Relaxed structures: Pd2Si

In Pd2Si, a fraction x of the Pd atoms was replaced by Ni. Every composition used one cell of 9 atoms with 6 of these sites, and the atoms and the lattice relaxed.

Pd2Si (P-62m), relaxed in OFR2 (VASP):
{"group": "P-62m", "cell": {"a": 6.45, "c": 3.49}, "sites": [["Pd", "3f", 0, 0.6066, 0], ["Pd", "3g", 0, 0.2647, 0.5], ["Si", "1a", 0, 0, 0], ["Si", "2d", "1/3", "2/3", 0.5]]}

Pd2Si (P-62m), relaxed in HSEsol (our DFT code):
{"group": "P-62m", "cell": {"a": 6.438, "c": 3.422}, "sites": [["Pd", "3f", 0, 0.606, 0], ["Pd", "3g", 0, 0.2647, 0.5], ["Si", "1a", 0, 0, 0], ["Si", "2d", "1/3", "2/3", 0.5]]}

NiPd5Si3 (Amm2), relaxed in r2SCAN (our DFT code):
{"group": "Amm2", "cell": {"a": 3.37, "b": 11.257, "c": 6.488}, "sites": [["Ni", "2a", 0, 0, 0.3878], ["Pd", "2b", 0.5, 0, 0.7255], ["Pd", "4d", 0, 0.1967, 0.8059], ["Pd", "4e", 0.5, 0.1309, 0.1373], ["Si", "2a", 0, 0, 0.0038], ["Si", "4e", 0.5, 0.1643, 0.4982]]}

NiPd5Si3 (Amm2), relaxed in HSEsol (our DFT code):
{"group": "Amm2", "cell": {"a": 3.308, "b": 11.191, "c": 6.434}, "sites": [["Ni", "2a", 0, 0, 0.3889], ["Pd", "2b", 0.5, 0, 0.7254], ["Pd", "4d", 0, 0.1966, 0.8051], ["Pd", "4e", 0.5, 0.131, 0.1375], ["Si", "2a", 0, 0, 0.0038], ["Si", "4e", 0.5, 0.1641, 0.4983]]}

NiPdSi (P-62m), relaxed in r2SCAN (our DFT code) (doubtful):
{"group": "P-62m", "cell": {"a": 6.563, "c": 3.039}, "sites": [["Ni", "3f", 0, 0.6187, 0], ["Pd", "3g", 0, 0.2819, 0.5], ["Si", "1a", 0, 0, 0], ["Si", "2d", "1/3", "2/3", 0.5]]}

NiPdSi (P-62m), relaxed in PBEsol (our DFT code):
{"group": "P-62m", "cell": {"a": 6.588, "c": 2.976}, "sites": [["Ni", "3f", 0, 0.6209, 0], ["Pd", "3g", 0, 0.2849, 0.5], ["Si", "1a", 0, 0, 0], ["Si", "2d", "1/3", "2/3", 0.5]]}

NiPdSi (P-62m), relaxed in OFR2 (VASP):
{"group": "P-62m", "cell": {"a": 6.552, "c": 3.028}, "sites": [["Ni", "3f", 0, 0.6197, 0], ["Pd", "3g", 0, 0.2831, 0.5], ["Si", "1a", 0, 0, 0], ["Si", "2d", "1/3", "2/3", 0.5]]}

NiPdSi (P-62m), relaxed in r2SCAN+rVV10 (our DFT code):
{"group": "P-62m", "cell": {"a": 6.574, "c": 2.996}, "sites": [["Ni", "3f", 0, 0.6198, 0], ["Pd", "3g", 0, 0.2833, 0.5], ["Si", "1a", 0, 0, 0], ["Si", "2d", "1/3", "2/3", 0.5]]}

NiPdSi (P-62m), relaxed in HSEsol (our DFT code):
{"group": "P-62m", "cell": {"a": 6.435, "c": 3.077}, "sites": [["Ni", "3f", 0, 0.6151, 0], ["Pd", "3g", 0, 0.2778, 0.5], ["Si", "1a", 0, 0, 0], ["Si", "2d", "1/3", "2/3", 0.5]]}

NiPdSi (P-62m), relaxed in HSE06 (our DFT code):
{"group": "P-62m", "cell": {"a": 6.473, "c": 3.119}, "sites": [["Ni", "3f", 0, 0.6141, 0], ["Pd", "3g", 0, 0.2768, 0.5], ["Si", "1a", 0, 0, 0], ["Si", "2d", "1/3", "2/3", 0.5]]}

NiPdSi (P-62m), relaxed in LDA (SIESTA):
{"group": "P-62m", "cell": {"a": 6.555, "c": 2.929}, "sites": [["Ni", "3f", 0, 0.6213, 0], ["Pd", "3g", 0, 0.2854, 0.5], ["Si", "1a", 0, 0, 0], ["Si", "2d", "1/3", "2/3", 0.5]]}

Ni5PdSi3 (Amm2), relaxed in PBEsol (our DFT code):
{"group": "Amm2", "cell": {"a": 2.863, "b": 11.062, "c": 6.432}, "sites": [["Ni", "2a", 0, 0, 0.631], ["Ni", "4d", 0, 0.1951, 0.1827], ["Ni", "4e", 0.5, 0.1429, 0.8598], ["Pd", "2b", 0.5, 0, 0.2838], ["Si", "2a", 0, 0, 0.986], ["Si", "4e", 0.5, 0.17, 0.5071]]}

Ni5PdSi3 (Amm2), relaxed in HSEsol (our DFT code):
{"group": "Amm2", "cell": {"a": 3.011, "b": 10.648, "c": 6.26}, "sites": [["Ni", "2a", 0, 0, 0.623], ["Ni", "4d", 0, 0.2, 0.1851], ["Ni", "4e", 0.5, 0.1374, 0.8648], ["Pd", "2b", 0.5, 0, 0.2739], ["Si", "2a", 0, 0, 0.9852], ["Si", "4e", 0.5, 0.1703, 0.509]]}

Ni2Si (P-62m), relaxed in r2SCAN (our DFT code):
{"group": "P-62m", "cell": {"a": 6.403, "c": 2.708}, "sites": [["Ni", "3f", 0, 0.6252, 0], ["Ni", "3g", 0, 0.2886, 0.5], ["Si", "1a", 0, 0, 0], ["Si", "2d", "1/3", "2/3", 0.5]]}

Ni2Si (P-62m), relaxed in OFR2 (VASP):
{"group": "P-62m", "cell": {"a": 6.393, "c": 2.706}, "sites": [["Ni", "3f", 0, 0.6256, 0], ["Ni", "3g", 0, 0.2893, 0.5], ["Si", "1a", 0, 0, 0], ["Si", "2d", "1/3", "2/3", 0.5]]}

Ni2Si (P-62m), relaxed in r2SCAN+rVV10 (our DFT code):
{"group": "P-62m", "cell": {"a": 6.395, "c": 2.692}, "sites": [["Ni", "3f", 0, 0.6256, 0], ["Ni", "3g", 0, 0.2892, 0.5], ["Si", "1a", 0, 0, 0], ["Si", "2d", "1/3", "2/3", 0.5]]}

Ni2Si (P-62m), relaxed in HSEsol (our DFT code) (doubtful: it relaxed to a cell whose proportions differ from the given one's by over 8%):
{"group": "P-62m", "cell": {"a": 6.087, "c": 2.958}, "sites": [["Ni", "3f", 0, 0.6129, 0], ["Ni", "3g", 0, 0.2722, 0.5], ["Si", "1a", 0, 0, 0], ["Si", "2d", "1/3", "2/3", 0.5]]}

Ni2Si (P-62m), relaxed in LDA (SIESTA):
{"group": "P-62m", "cell": {"a": 6.353, "c": 2.678}, "sites": [["Ni", "3f", 0, 0.6257, 0], ["Ni", "3g", 0, 0.2894, 0.5], ["Si", "1a", 0, 0, 0], ["Si", "2d", "1/3", "2/3", 0.5]]}
